Relaxed structures: Zr3TiS8

Hydrostatic pressure was applied to Zr3TiS8. The atoms and the lattice relaxed at each pressure.

Zr3TiS8 (R-3m), relaxed in HSE06+D3 (VASP):
{"group": "R-3m", "cell": {"a": 7.198, "c": 18.27}, "sites": [["S", "6c", 0, 0, 0.2465], ["S", "18h", 0.0139, 0.5069, 0.2441], ["Ti", "3b", 0, 0, 0.5], ["Zr", "9d", 0, 0.5, 0.5]]}

Zr3TiS8 (R-3m), relaxed in rev-vdW-DF2 (VASP):
{"group": "R-3m", "cell": {"a": 7.198, "c": 17.803}, "sites": [["S", "6c", 0, 0, 0.2497], ["S", "18h", 0.0132, 0.5066, 0.2473], ["Ti", "3b", 0, 0, 0.5], ["Zr", "9d", 0, 0.5, 0.5]]}

Zr3TiS8 (R-3m), at 1 GPa, relaxed in HSE06+D3 (VASP):
{"group": "R-3m", "cell": {"a": 7.168, "c": 17.715}, "sites": [["S", "6c", 0, 0, 0.249], ["S", "18h", 0.014, 0.507, 0.2467], ["Ti", "3b", 0, 0, 0.5], ["Zr", "9d", 0, 0.5, 0.5]]}

Zr3TiS8 (R-3m), at 1 GPa, relaxed in rev-vdW-DF2 (VASP):
{"group": "R-3m", "cell": {"a": 7.167, "c": 17.446}, "sites": [["S", "6c", 0, 0, 0.2515], ["S", "18h", 0.0132, 0.5066, 0.2491], ["Ti", "3b", 0, 0, 0.5], ["Zr", "9d", 0, 0.5, 0.5]]}

Zr3TiS8 (R-3m), at 2 GPa, relaxed in HSE06+D3 (VASP):
{"group": "R-3m", "cell": {"a": 7.14, "c": 17.36}, "sites": [["S", "6c", 0, 0, 0.2508], ["S", "18h", 0.014, 0.507, 0.2484], ["Ti", "3b", 0, 0, 0.5], ["Zr", "9d", 0, 0.5, 0.5]]}

Zr3TiS8 (R-3m), at 2 GPa, relaxed in rev-vdW-DF2 (VASP):
{"group": "R-3m", "cell": {"a": 7.138, "c": 17.191}, "sites": [["S", "6c", 0, 0, 0.2529], ["S", "18h", 0.0133, 0.5067, 0.2504], ["Ti", "3b", 0, 0, 0.5], ["Zr", "9d", 0, 0.5, 0.5]]}

Zr3TiS8 (R-3m), at 3 GPa, relaxed in HSE06+D3 (VASP):
{"group": "R-3m", "cell": {"a": 7.113, "c": 17.105}, "sites": [["S", "6c", 0, 0, 0.2521], ["S", "18h", 0.0141, 0.507, 0.2497], ["Ti", "3b", 0, 0, 0.5], ["Zr", "9d", 0, 0.5, 0.5]]}

Zr3TiS8 (R-3m), at 3 GPa, relaxed in rev-vdW-DF2 (VASP):
{"group": "R-3m", "cell": {"a": 7.111, "c": 16.983}, "sites": [["S", "6c", 0, 0, 0.254], ["S", "18h", 0.0134, 0.5067, 0.2515], ["Ti", "3b", 0, 0, 0.5], ["Zr", "9d", 0, 0.5, 0.5]]}

Zr3TiS8 (R-3m), at 3 GPa, relaxed in r2SCAN+D3(BJ) (VASP):
{"group": "R-3m", "cell": {"a": 7.143, "c": 17.0}, "sites": [["S", "6c", 0, 0, 0.2527], ["S", "18h", 0.0134, 0.5067, 0.2504], ["Ti", "3b", 0, 0, 0.5], ["Zr", "9d", 0, 0.5, 0.5]]}

Zr3TiS8 (R-3m), at 4 GPa, relaxed in HSE06+D3 (VASP):
{"group": "R-3m", "cell": {"a": 7.089, "c": 16.906}, "sites": [["S", "6c", 0, 0, 0.2531], ["S", "18h", 0.0141, 0.5071, 0.2508], ["Ti", "3b", 0, 0, 0.5], ["Zr", "9d", 0, 0.5, 0.5]]}

Zr3TiS8 (R-3m), at 4 GPa, relaxed in rev-vdW-DF2 (VASP):
{"group": "R-3m", "cell": {"a": 7.085, "c": 16.797}, "sites": [["S", "6c", 0, 0, 0.2552], ["S", "18h", 0.0134, 0.5067, 0.2525], ["Ti", "3b", 0, 0, 0.5], ["Zr", "9d", 0, 0.5, 0.5]]}
